Relaxed structures: HfZr3O8

In HfZr3O8, every O atom was replaced by S or Se. Each began in the structure of HfZr3O8, and the atoms and the lattice relaxed within its symmetry.

HfZr3Se8 (I-42m), unstable to distortion according to a learned potential, relaxed in PBEsol (GPAW):
{"group": "I-42m", "cell": {"a": 6.488, "c": 13.283}, "sites": [["Hf", "2b", 0, 0, 0.5], ["Se", "8i", 0.2196, 0.2196, 0.8496], ["Se", "8i", 0.2382, 0.2382, 0.6028], ["Zr", "2a", 0, 0, 0], ["Zr", "4d", 0, 0.5, 0.25]]}
